Relaxed structures: SnGe4Se5

Biaxial strain was applied to SnGe4Se5 in the (001) plane. Positive strain is tensile. Indices refer to the conventional cell of the ordered crystal (Cm). On the hexagonal axes of the simpler crystal in which Ge and Sn aren't told apart, (001) is of the type {0001}. The atoms and the rest of the lattice relaxed, so that the only stress is the imposed one.

SnGe4Se5 (Cm), relaxed in SCAN (VASP):
{"group": "Cm", "cell": {"a": 6.924, "b": 20.044, "c": 4.131, "beta": 123.21}, "sites": [["Ge", "4b", 0.3094, 0.2972, 0.019], ["Ge", "4b", 0.3123, 0.1017, 0.0252], ["Se", "2a", 0.2826, 0, 0.4218], ["Se", "4b", 0.2669, 0.3934, 0.4209], ["Se", "4b", 0.2681, 0.1989, 0.4191], ["Sn", "2a", 0.2991, 0.5, 0.9948]]}

SnGe4Se5 (Cm), relaxed in LDA (CP2K):
{"group": "Cm", "cell": {"a": 6.827, "b": 19.74, "c": 4.027, "beta": 124.05}, "sites": [["Ge", "4b", 0.1922, 0.3984, 0.9846], ["Ge", "4b", 0.1948, 0.2026, 0.9889], ["Se", "2a", 0.2142, 0.5, 0.5716], ["Se", "4b", 0.2282, 0.3011, 0.5739], ["Se", "4b", 0.2286, 0.1066, 0.5691], ["Sn", "2a", 0.2032, 0, 0.0104]]}

SnGe4Se5 (Cm), -1% biaxial strain in the (001) plane, relaxed in PBEsol (GPAW):
{"group": "Cm", "cell": {"a": 6.818, "b": 19.725, "c": 4.049, "beta": 123.78}, "sites": [["Ge", "4b", 0.1942, 0.3984, 0.9894], ["Ge", "4b", 0.1964, 0.2027, 0.9942], ["Se", "2a", 0.2137, 0.5, 0.5666], ["Se", "4b", 0.2263, 0.1069, 0.5644], ["Se", "4b", 0.2265, 0.3014, 0.5689], ["Sn", "2a", 0.2048, 0, 0.0147]]}

SnGe4Se5 (Cm), -1% biaxial strain in the (001) plane, relaxed in LDA (CP2K):
{"group": "Cm", "cell": {"a": 6.756, "b": 19.548, "c": 4.047, "beta": 123.49}, "sites": [["Ge", "4b", 0.1925, 0.3986, 0.9831], ["Ge", "4b", 0.1949, 0.2027, 0.9874], ["Se", "2a", 0.2147, 0.5, 0.5719], ["Se", "4b", 0.2279, 0.1064, 0.5708], ["Se", "4b", 0.2281, 0.3011, 0.5751], ["Sn", "2a", 0.2033, 0, 0.0105]]}

SnGe4Se5 (Cm), -2% biaxial strain in the (001) plane, relaxed in PBEsol (GPAW):
{"group": "Cm", "cell": {"a": 6.749, "b": 19.526, "c": 4.069, "beta": 123.2}, "sites": [["Ge", "4b", 0.3037, 0.2971, 0.007], ["Ge", "4b", 0.3063, 0.1014, 0.0126], ["Se", "2a", 0.2857, 0, 0.4335], ["Se", "4b", 0.2732, 0.1986, 0.43], ["Se", "4b", 0.2739, 0.3932, 0.434], ["Sn", "2a", 0.295, 0.5, 0.9844]]}

SnGe4Se5 (Cm), -2% biaxial strain in the (001) plane, relaxed in LDA (CP2K):
{"group": "Cm", "cell": {"a": 6.688, "b": 19.35, "c": 4.07, "beta": 122.89}, "sites": [["Ge", "4b", 0.1921, 0.3988, 0.981], ["Ge", "4b", 0.1948, 0.2028, 0.986], ["Se", "2a", 0.2153, 0.5, 0.5719], ["Se", "4b", 0.2279, 0.1063, 0.5726], ["Se", "4b", 0.2285, 0.3011, 0.5765], ["Sn", "2a", 0.2033, 0, 0.0108]]}

SnGe4Se5 (Cm), -3% biaxial strain in the (001) plane, relaxed in PBEsol (GPAW):
{"group": "Cm", "cell": {"a": 6.68, "b": 19.327, "c": 4.095, "beta": 122.51}, "sites": [["Ge", "4b", 0.304, 0.2969, 0.0082], ["Ge", "4b", 0.3074, 0.1011, 0.0158], ["Se", "2a", 0.286, 0, 0.4359], ["Se", "4b", 0.2721, 0.1986, 0.4279], ["Se", "4b", 0.2731, 0.3934, 0.4307], ["Sn", "2a", 0.296, 0.5, 0.9839]]}

SnGe4Se5 (Cm), -3% biaxial strain in the (001) plane, relaxed in SCAN (VASP):
{"group": "Cm", "cell": {"a": 6.716, "b": 19.439, "c": 4.262, "beta": 121.14}, "sites": [["Ge", "4b", 0.3093, 0.2965, 0.0264], ["Ge", "4b", 0.3138, 0.1007, 0.0371], ["Se", "2a", 0.2841, 0, 0.4241], ["Se", "4b", 0.2653, 0.3939, 0.4075], ["Se", "4b", 0.2665, 0.1989, 0.4114], ["Sn", "2a", 0.3011, 0.5, 0.9961]]}

SnGe4Se5 (Cm), -3% biaxial strain in the (001) plane, relaxed in LDA (CP2K):
{"group": "Cm", "cell": {"a": 6.62, "b": 19.153, "c": 4.096, "beta": 122.17}, "sites": [["Ge", "4b", 0.1909, 0.399, 0.9782], ["Ge", "4b", 0.1943, 0.203, 0.9849], ["Se", "2a", 0.2153, 0.5, 0.5696], ["Se", "4b", 0.2286, 0.1062, 0.5755], ["Se", "4b", 0.2297, 0.3012, 0.5783], ["Sn", "2a", 0.2026, 0, 0.0115]]}

SnGe4Se5 (Cm), -3% biaxial strain in the (001) plane, other dimensions held, relaxed in PBEsol (GPAW):
{"group": "Cm", "cell": {"a": 6.68, "b": 19.327, "c": 3.99, "beta": 123.53}, "sites": [["Ge", "4b", 0.3005, 0.297, 0.9952], ["Ge", "4b", 0.3019, 0.1013, 0.999], ["Se", "2a", 0.2872, 0, 0.4457], ["Se", "4b", 0.2766, 0.1983, 0.4409], ["Se", "4b", 0.2776, 0.3929, 0.4442], ["Sn", "2a", 0.2946, 0.5, 0.9805]]}

SnGe4Se5 (Cm), -3% biaxial strain in the (001) plane, other dimensions held, relaxed in LDA (CP2K):
{"group": "Cm", "cell": {"a": 6.62, "b": 19.153, "c": 3.988, "beta": 123.21}, "sites": [["Ge", "4b", 0.1954, 0.3988, 0.9919], ["Ge", "4b", 0.1973, 0.2029, 0.996], ["Se", "2a", 0.2144, 0.5, 0.5626], ["Se", "4b", 0.2248, 0.1066, 0.5634], ["Se", "4b", 0.2259, 0.3014, 0.5676], ["Sn", "2a", 0.2038, 0, 0.0146]]}
